Relaxed structures: YSeO3F

In YSeO3F, one O atom in 12 (3-fold site) was replaced by H or P. All runs used one cell of 24 atoms, in which the atoms and the lattice relaxed.

YSeO3F (P21/c), relaxed in r2SCAN+rVV10:
{"group": "P2_1/c", "cell": {"a": 6.565, "b": 6.853, "c": 7.145, "beta": 99.41}, "sites": [["F", "4e", 0.1678, 0.1122, 0.0223], ["O", "4e", 0.1768, 0.0349, 0.649], ["O", "4e", 0.1792, 0.6972, 0.7829], ["O", "4e", 0.4885, 0.1857, 0.3621], ["Se", "4e", 0.3551, 0.6162, 0.2903], ["Y", "4e", 0.1398, 0.1397, 0.3231]]}

YSeO3F (P21/c), relaxed in HISS:
{"group": "P2_1/c", "cell": {"a": 6.556, "b": 6.9, "c": 7.183, "beta": 99.02}, "sites": [["F", "4e", 0.1652, 0.12, 0.0249], ["O", "4e", 0.1776, 0.0287, 0.6505], ["O", "4e", 0.1789, 0.6971, 0.7802], ["O", "4e", 0.4893, 0.1835, 0.356], ["Se", "4e", 0.35, 0.6184, 0.2899], ["Y", "4e", 0.143, 0.1375, 0.3254]]}

H substituting for O (3-fold site) in YSeO3F (P21/c), 1 in 12, spin-polarized, relaxed in HSE06:
24
Lattice="6.6076 0.0796 0.0329 0.0852 7.0128 -0.0025 -1.1103 -0.0162 7.1267" pbc="T T T"
F 1.083 0.848 0.215
O 1.045 3.365 1.022
O 3.287 4.85 1.059
Y 5.529 4.549 1.269
Se 4.11 0.927 1.526
O 5.237 2.208 1.639
O 0.922 5.645 2.008
Se 2.036 4.357 2.052
Y 0.609 0.943 2.345
O 2.85 1.349 2.542
O 5.162 6.894 2.512
F 5.102 4.432 3.406
F 0.535 2.608 3.775
O 2.824 5.815 4.5
O 0.414 0.133 4.645
Y 5.033 6.098 4.817
Se 3.507 2.725 5.106
O 4.606 1.415 5.199
H 0.138 4.715 5.539
Se 1.68 6.315 5.631
Y -0.015 2.478 5.89
O 2.245 2.341 6.132
O 4.501 3.727 6.107
F 4.55 6.178 6.95

H substituting for O (3-fold site) in YSeO3F (P21/c), 1 in 12, spin-polarized, relaxed in PBEsol:
24
Lattice="6.5792 0.0625 0.0127 0.0684 6.8706 0.0061 -1.127 -0.0042 7.035" pbc="T T T"
F 1.146 0.745 0.197
O 1.022 3.236 1.01
O 3.266 4.795 1.015
Y 5.513 4.46 1.253
Se 4.046 0.871 1.466
O 5.22 2.145 1.545
O 0.879 5.519 2.032
Se 2.046 4.246 2.051
Y 0.576 0.952 2.299
O 2.818 1.346 2.533
O 5.114 6.691 2.477
F 5.005 4.251 3.366
F 0.563 2.644 3.713
O 2.764 5.606 4.418
O 0.38 0.188 4.574
Y 4.973 5.942 4.754
Se 3.439 2.703 5.006
O 4.565 1.383 5.09
H 0.145 4.654 5.498
Se 1.653 6.195 5.58
Y -0.054 2.407 5.801
O 4.49 3.72 5.997
O 2.206 2.317 6.097
F 4.472 6.132 6.875

H substituting for O (3-fold site) in YSeO3F (P21/c), 1 in 12, spin-polarized, relaxed in r2SCAN:
24
Lattice="6.6109 0.0749 0.0102 0.081 6.9449 0.0021 -1.1353 -0.0104 7.094" pbc="T T T"
F 1.109 0.786 0.189
O 1.038 3.283 1.025
O 3.279 4.814 1.034
Y 5.532 4.508 1.262
Se 4.078 0.894 1.496
O 5.225 2.175 1.587
O 0.907 5.576 2.023
Se 2.048 4.296 2.053
Y 0.589 0.952 2.312
O 2.837 1.34 2.539
O 5.147 6.789 2.489
F 5.07 4.337 3.395
F 0.538 2.635 3.74
O 2.81 5.75 4.434
O 0.399 0.175 4.613
Y 5.026 6.025 4.795
O 4.58 1.407 5.147
Se 3.466 2.722 5.062
H 0.136 4.68 5.535
Se 1.685 6.269 5.593
Y -0.044 2.449 5.849
O 2.222 2.342 6.123
O 4.485 3.74 6.054
F 4.518 6.168 6.926

H substituting for O (3-fold site) in YSeO3F (P21/c), 1 in 12, spin-polarized, relaxed in r2SCAN+rVV10:
24
Lattice="6.5853 0.0718 -0.0113 0.0783 6.8779 0.0047 -1.1539 -0.007 7.0431" pbc="T T T"
F 1.13 0.745 0.174
O 1.033 3.231 1.014
O 3.258 4.781 1.01
Y 5.508 4.463 1.242
Se 4.038 0.871 1.462
O 5.198 2.144 1.531
Se 2.048 4.241 2.043
O 0.894 5.511 2.028
Y 0.576 0.943 2.285
O 2.82 1.335 2.525
O 5.111 6.704 2.46
F 5.023 4.259 3.366
F 0.536 2.641 3.7
O 2.777 5.674 4.377
O 0.385 0.19 4.572
Y 4.988 5.965 4.749
Se 3.416 2.713 5.004
O 4.535 1.401 5.084
H 0.128 4.652 5.513
Se 1.674 6.215 5.549
Y -0.071 2.428 5.799
O 4.445 3.732 5.989
O 2.191 2.332 6.088
F 4.472 6.142 6.873

H substituting for O (3-fold site) in YSeO3F (P21/c), 1 in 12, spin-polarized, relaxed in HISS:
24
Lattice="6.5823 0.0792 0.0069 0.0853 6.9459 -0.0003 -1.1339 -0.0136 7.0842" pbc="T T T"
F 1.094 0.815 0.193
O 1.048 3.314 1.027
O 3.257 4.8 1.056
Y 5.497 4.498 1.246
Se 4.08 0.901 1.491
O 5.201 2.169 1.582
Se 2.026 4.3 2.049
O 0.915 5.572 2.013
Y 0.605 0.93 2.321
O 2.842 1.335 2.509
O 5.126 6.816 2.474
F 5.05 4.365 3.379
F 0.524 2.606 3.736
O 2.79 5.771 4.464
O 0.411 0.147 4.616
Y 4.999 6.05 4.771
O 4.559 1.422 5.131
Se 3.466 2.718 5.05
H 0.118 4.685 5.516
Se 1.671 6.278 5.596
Y -0.035 2.471 5.849
O 4.446 3.707 6.049
O 2.221 2.324 6.073
F 4.494 6.143 6.899

P substituting for O (3-fold site) in YSeO3F (P21/c), 1 in 12, spin-polarized, relaxed in HSE06:
24
Lattice="6.5637 0.3028 0.0647 0.3086 8.5116 -0.9521 -1.0655 -1.0345 7.2877" pbc="T T T"
O 3.482 6.09 0.07
O 1.232 4.613 0.154
Y 5.749 6.136 0.225
F 0.976 1.254 0.532
O 1.176 6.922 1.026
Se 2.275 5.608 1.108
O 5.317 8.124 1.526
Se 4.084 0.907 1.704
O 5.186 2.073 2.146
F 5.363 5.597 2.284
Y 0.574 0.625 2.616
O 2.775 1.092 2.73
O 3.071 7.117 3.452
Y 5.223 7.218 3.772
F 0.425 2.176 4.141
P 0.95 5.037 4.38
Se 1.873 7 4.653
O 0.386 -0.385 4.842
Se 3.482 2.214 5.342
O 4.588 0.902 5.393
F 4.689 6.496 5.811
Y 0 1.658 6.198
O 4.531 3.175 6.325
O 2.274 1.708 6.374

P substituting for O (3-fold site) in YSeO3F (P21/c), 1 in 12, spin-polarized, relaxed in PBEsol:
24
Lattice="6.5223 0.3004 0.0255 0.3171 8.1799 -0.6996 -1.1085 -0.794 7.1219" pbc="T T T"
F 1.005 1.076 0.39
O 3.451 5.779 0.362
O 1.178 4.281 0.481
Y 5.709 5.848 0.486
O 1.128 6.636 1.304
Se 2.241 5.311 1.434
Se 4.011 0.968 1.545
O 5.277 7.875 1.701
O 5.165 2.153 1.865
Y 0.537 0.697 2.501
O 2.728 1.275 2.613
F 5.343 5.356 2.561
O 3.052 6.922 3.52
F 0.368 2.325 3.933
Y 5.205 7.071 3.921
O 0.366 -0.189 4.707
P 0.946 4.911 4.689
Se 1.901 6.881 4.806
Se 3.401 2.408 5.123
O 4.537 1.087 5.164
Y -0.05 1.841 6.01
F 4.578 6.498 5.953
O 4.482 3.37 6.119
O 2.211 1.854 6.183

P substituting for O (3-fold site) in YSeO3F (P21/c), 1 in 12, spin-polarized, relaxed in r2SCAN:
24
Lattice="6.5574 0.2372 0.0575 0.2435 8.0091 -0.5423 -1.0795 -0.6287 7.155" pbc="T T T"
F 1.008 1.033 0.335
O 3.393 5.554 0.591
O 1.115 4.098 0.665
Y 5.652 5.62 0.715
Se 4.085 0.962 1.541
O 1.08 6.457 1.493
Se 2.157 5.114 1.627
O 5.229 2.153 1.834
O 5.253 7.724 1.894
Y 0.587 0.746 2.473
O 2.792 1.299 2.573
F 5.263 5.214 2.815
O 2.995 6.836 3.77
F 0.403 2.388 3.885
Y 5.158 6.969 4.151
O 0.404 -0.082 4.729
P 0.837 4.923 4.943
Se 1.84 6.865 5.028
O 4.593 1.188 5.193
Se 3.475 2.505 5.171
Y 0.001 2.002 6.008
O 2.267 1.94 6.189
O 4.518 3.445 6.2
F 4.554 6.459 6.218

P substituting for O (3-fold site) in YSeO3F (P21/c), 1 in 12, spin-polarized, relaxed in HISS:
24
Lattice="6.5321 0.3076 0.0492 0.3193 8.42 -0.8963 -1.0804 -0.9801 7.2542" pbc="T T T"
O 1.234 4.544 0.221
O 3.458 6.017 0.151
Y 5.717 6.064 0.272
F 0.981 1.213 0.504
O 1.173 6.831 1.104
Se 2.261 5.528 1.175
O 5.286 8.056 1.555
Se 4.054 0.907 1.671
O 5.156 2.067 2.078
F 5.337 5.538 2.333
Y 0.571 0.633 2.597
O 2.765 1.109 2.698
O 3.049 7.068 3.486
Y 5.199 7.177 3.795
F 0.404 2.2 4.098
P 0.953 5.023 4.461
Se 1.877 6.983 4.695
O 0.383 -0.349 4.826
O 4.551 0.958 5.323
Se 3.459 2.261 5.28
F 4.641 6.49 5.837
Y -0.006 1.696 6.159
O 2.258 1.748 6.297
O 4.49 3.206 6.27
